Relaxed structures: HfCoSi

One point defect at a time was put into HfCoSi: Si interstitial; Co interstitial. The perfect cell has 24 atoms. Its lattice was held, and the atoms relaxed.

A neutral Si interstitial in HfCoSi (Pnma), 24-atom cell, relaxed in r2SCAN:
25
Lattice="-6.3621 3.8085 0 6.3621 3.8085 0 0 -3.8085 -7.0356" pbc="T T T"
Co -2.27 0.92 -6.508
Co 4.092 0.984 -6.508
Si 1.786 0.943 -6.32
Si -4.576 0.962 -6.32
Hf 0.008 -0.952 -5.948
Hf 0.006 2.856 -5.678
Hf -3.243 2.856 -4.897
Hf 3.092 2.856 -4.939
Si 4.961 0.945 -4.3
Si -1.401 0.959 -4.3
Co 0.951 0.932 -3.991
Co 0.951 4.781 -3.991
Si -0.302 -0.952 -3.456
Co -0.92 2.856 -3.096
Si 1.421 2.856 -2.766
Co 4.145 2.856 -2.719
Si -4.684 2.856 -2.647
Hf -3.103 1.072 -2.041
Hf -3.103 4.641 -2.041
Hf 0.048 0.855 -1.373
Hf 0.048 4.857 -1.373
Si -1.686 2.856 -0.777
Co 2.322 2.856 -0.559
Si 4.578 2.856 -0.518
Co -4.044 2.856 -0.398

A neutral Si interstitial in HfCoSi (Pnma), 24-atom cell, relaxed in PBEsol:
25
Lattice="-6.3319 3.7944 0 6.3319 3.7944 0 0 -3.7944 -7.012" pbc="T T T"
Co -2.248 0.909 -6.491
Co 4.084 0.988 -6.491
Si 1.781 0.936 -6.291
Si -4.551 0.961 -6.291
Hf 0.001 -0.949 -5.934
Hf 0.009 2.846 -5.662
Hf -3.233 2.846 -4.871
Hf 3.075 2.846 -4.915
Si 4.933 0.934 -4.293
Si -1.399 0.963 -4.293
Co 0.955 0.929 -3.98
Co 0.955 4.763 -3.98
Si -0.302 -0.949 -3.453
Co -0.918 2.846 -3.079
Si 1.412 2.846 -2.748
Co 4.121 2.846 -2.704
Si -4.662 2.846 -2.631
Hf -3.086 1.072 -2.041
Hf -3.086 4.62 -2.041
Hf 0.051 0.848 -1.366
Hf 0.051 4.844 -1.366
Si -1.677 2.846 -0.788
Co 2.295 2.846 -0.556
Si 4.551 2.846 -0.513
Co -4.032 2.846 -0.392

A neutral Co interstitial in HfCoSi (Pnma), 24-atom cell, relaxed in r2SCAN:
25
Lattice="-6.3621 3.8085 0 6.3621 3.8085 0 0 -3.8085 -7.0356" pbc="T T T"
Co -2.285 0.926 -6.51
Co 4.077 0.978 -6.51
Si 1.759 0.922 -6.312
Si -4.603 0.983 -6.312
Hf -0.046 -0.952 -5.73
Hf -0.043 2.856 -5.67
Hf 3.051 2.856 -4.975
Hf -3.225 2.856 -4.905
Si -1.411 0.951 -4.236
Si 4.951 0.953 -4.236
Co 0.905 0.979 -4.052
Co 0.905 4.734 -4.052
Co -0.655 -0.952 -3.327
Co -0.949 2.856 -3.016
Si -4.95 2.856 -2.885
Si 1.4 2.856 -2.782
Co 3.728 2.856 -2.642
Hf -3.214 1.177 -2.061
Hf -3.214 4.536 -2.061
Hf 0.007 0.874 -1.409
Hf 0.007 4.838 -1.409
Si -1.735 2.856 -0.68
Si 4.524 2.856 -0.562
Co 2.238 2.856 -0.526
Co -4.169 2.856 -0.426

A neutral Co interstitial in HfCoSi (Pnma), 24-atom cell, relaxed in PBEsol:
25
Lattice="-6.3319 3.7944 0 6.3319 3.7944 0 0 -3.7944 -7.012" pbc="T T T"
Co -2.261 0.919 -6.488
Co 4.071 0.978 -6.488
Si 1.754 0.917 -6.286
Si -4.578 0.98 -6.286
Hf -0.047 -0.949 -5.716
Hf -0.045 2.846 -5.656
Hf 3.036 2.846 -4.96
Hf -3.212 2.846 -4.882
Si -1.407 0.949 -4.226
Si 4.925 0.949 -4.226
Co 0.911 0.976 -4.039
Co 0.911 4.716 -4.039
Co -0.654 -0.949 -3.32
Co -0.95 2.846 -3.004
Si -4.928 2.846 -2.866
Si 1.382 2.846 -2.766
Co 3.685 2.846 -2.625
Hf -3.189 1.183 -2.063
Hf -3.189 4.509 -2.063
Hf 0.01 0.868 -1.396
Hf 0.01 4.824 -1.396
Si -1.72 2.846 -0.684
Si 4.499 2.846 -0.563
Co 2.213 2.846 -0.524
Co -4.159 2.846 -0.428
